Computed properties of PdIrGe (P4/nmm)

PdIrGe was modelled from PdNiGe (P4/nmm) by replacing Ni by Ir.

How was it computed?
The geometry is from PBE (VASP, 500 eV cutoff) under symmetry constraints. Values from the machine-learned potential SevenNet-l3i5 follow a separate relaxation.

Computing times, on virtual CPUs of a shared server
Method | k-points | One run
PBE (VASP) | 10×10×6 | 2.5 min on 1 CPU
SCAN (VASP) | 10×10×6 | 2.2 min on 4 CPUs
SevenNet-l3i5 | n/a | under 1 s on 1 CPU
One run is the wall time to compute the 6-atom cell from scratch, at fixed geometry with those k-points, plus any analysis of its bands, orbitals and charges, which differs between methods.

A machine-learned potential finds that this structure, once disturbed, distorts and gains at least 5 meV per atom. The plasma energy is the unscreened one, from the bands' slopes on the Fermi surface, which was sampled on a fine grid of its own, and not on the k-mesh. It is not the plasmon's energy, which is shifted by transitions between bands. Among metals that have been measured, Drude fits to optical data mostly come within 10% of such values for simple and noble metals. They are up to about 40% lower for transition metals and their compounds, and lower still for strongly correlated ones. The mean over directions is a root mean square. Spin-orbit coupling can matter with Ir: in tests on metals with 5d elements, it lowered the plasma energy by 5% typically and 17% at most. The product ρλ of resistivity and mean free path follows from the Fermi surface alone, which was sampled on a fine grid of its own, and not on the k-mesh. It assumes one mean free path λ for all electrons, and gives neither ρ nor λ by itself. The smaller it is, the less resistivity a thin film's or wire's surfaces add. As a guide to real films it is rough: among metals that have been measured, fits to resistivity against thickness match it for some, and are larger for most, at times tenfold. The mean over directions is a harmonic one. Spin-orbit coupling can matter with Ir: in tests on W and Pt, it raised ρλ by 10 to 25%.

Where are the atoms?
The crystal is tetragonal (P4/nmm). Its primitive cell in POSCAR format:
PdIrGe
1.0
3.9018 0 0
0 3.9018 0
0 0 6.3338
Ir Ge Pd
2 2 2
Direct
0.5 0.5 0
0 0 0
0.5 0 0.2466
0 0.5 0.7534
0.5 0 0.6281
0 0.5 0.3719

What does the calculation predict?
Formation energy (eV/atom): PBE gives −0.241, SevenNet-l3i5 gives −0.270
Volume per atom (Å³): PBE gives 16.07, SevenNet-l3i5 gives 16.20
Drude plasma energy (mean over directions), in eV: PBE gives 4.43
Resistivity times mean free path, ρλ (mean over directions), in 10⁻¹⁶ Ω m²: PBE gives 10.8

It has no band gap in PBE, and the states at the Fermi level are mainly Ir d and Pd d.

What is known of its stability?
At 0 K, SevenNet-l3i5 finds no imaginary vibration in a supercell of 48 atoms.